Relaxed structures: YCu4As2

Films of YCu4As2 with (100) faces were cut to different thicknesses. Each has the bulk's composition, and bare surfaces. Indices refer to the conventional cell of the ordered crystal (P42/mnm). The in-plane lattice was held at the bulk's, and all atoms relaxed.

The (100) surface of YCu4As2 (P42/mnm), 3.7 Å film, relaxed in r2SCAN (VASP):
7
Lattice="7.391 0 0 0 3.9225 0 0 0 16.1091" pbc="T T F"
As 5.719 1.961 6.766
Cu 4.492 0 7.137
Cu 2.85 1.961 7.255
Y 0 0 8.055
Cu 4.541 1.961 8.854
Cu 2.899 0 8.972
As 1.672 1.961 9.343

The (100) surface of YCu4As2 (P42/mnm), 3.7 Å film, relaxed in PBEsol (GPAW):
7
Lattice="7.3346 0 0 0 3.9039 0 0 0 16.1091" pbc="T T F"
As 5.688 1.952 6.747
Cu 4.446 0 7.12
Cu 2.8 1.952 7.263
Y 0 0 8.055
Cu 4.534 1.952 8.846
Cu 2.888 0 8.989
As 1.646 1.952 9.362

The (100) surface of YCu4As2 (P42/mnm), 7.3 Å film, relaxed in r2SCAN (VASP):
14
Lattice="7.391 0 0 0 3.9225 0 0 0 19.7764" pbc="T T F"
As 5.604 1.961 6.542
Cu 4.371 0 6.981
Cu 2.968 1.961 7.452
Y 7.174 0 8.041
Cu 4.946 1.961 8.89
Cu 3.004 0 9.028
As 1.497 1.961 9.392
As 5.192 0 10.384
Cu 6.699 1.961 10.749
Cu 1.25 0 10.887
Y 3.478 1.961 11.736
Cu 6.664 0 12.325
Cu 0.676 1.961 12.796
As 1.909 0 13.234

The (100) surface of YCu4As2 (P42/mnm), 7.3 Å film, relaxed in PBEsol (GPAW):
14
Lattice="7.3346 0 0 0 3.9039 0 0 0 19.7764" pbc="T T F"
As 5.577 1.952 6.536
Cu 4.345 0 7.009
Cu 2.917 1.952 7.446
Y 7.126 0 8.073
Cu 4.902 1.952 8.875
Cu 2.983 0 9.058
As 1.488 1.952 9.404
As 5.155 0 10.372
Cu 6.651 1.952 10.719
Cu 1.235 0 10.901
Y 3.459 1.952 11.703
Cu 6.584 0 12.33
Cu 0.678 1.952 12.768
As 1.91 0 13.241
